Relaxed structures: SiSn

In SiSn, one Sn atom in 12 (next to 3 Si and 1 Sn) was replaced by As or Bi. All runs used one cell of 24 atoms, in which the atoms and the lattice relaxed.

As substituting for Sn (next to 3 Si and 1 Sn) in SiSn (P3m1), 1 in 12, relaxed in LDA (VASP):
{"group": "P3m1", "cell": {"a": 8.309, "c": 10.373}, "sites": [["As", "1a", 0, 0, 0.7791], ["Si", "1b", "1/3", "2/3", 0.1308], ["Si", "1c", "2/3", "1/3", 0.0852], ["Si", "1c", "2/3", "1/3", 0.8596], ["Si", "3d", 0.1624, 0.3248, 0.8556], ["Si", "3d", 0.1646, 0.3292, 0.0807], ["Si", "3d", 0.3312, 0.1656, 0.1426], ["Sn", "1a", 0, 0, 0.5175], ["Sn", "1b", "1/3", "2/3", 0.3805], ["Sn", "3d", 0.0032, 0.5016, 0.5059], ["Sn", "3d", 0.3308, 0.1654, 0.3908], ["Sn", "3d", 0.5004, 0.0008, 0.7734]]}

Bi substituting for Sn (next to 3 Si and 1 Sn) in SiSn (P3m1), 1 in 12, relaxed in LDA (VASP):
{"group": "P3m1", "cell": {"a": 8.412, "c": 10.423}, "sites": [["Bi", "1a", 0, 0, 0.7701], ["Si", "1b", "1/3", "2/3", 0.1396], ["Si", "1c", "2/3", "1/3", 0.0821], ["Si", "1c", "2/3", "1/3", 0.8581], ["Si", "3d", 0.1666, 0.3332, 0.0862], ["Si", "3d", 0.1726, 0.3451, 0.8622], ["Si", "3d", 0.335, 0.1675, 0.1411], ["Sn", "1a", 0, 0, 0.4894], ["Sn", "1b", "1/3", "2/3", 0.3871], ["Sn", "3d", 0.0033, 0.5017, 0.5064], ["Sn", "3d", 0.3413, 0.1706, 0.3884], ["Sn", "3d", 0.5009, 0.0019, 0.7736]]}
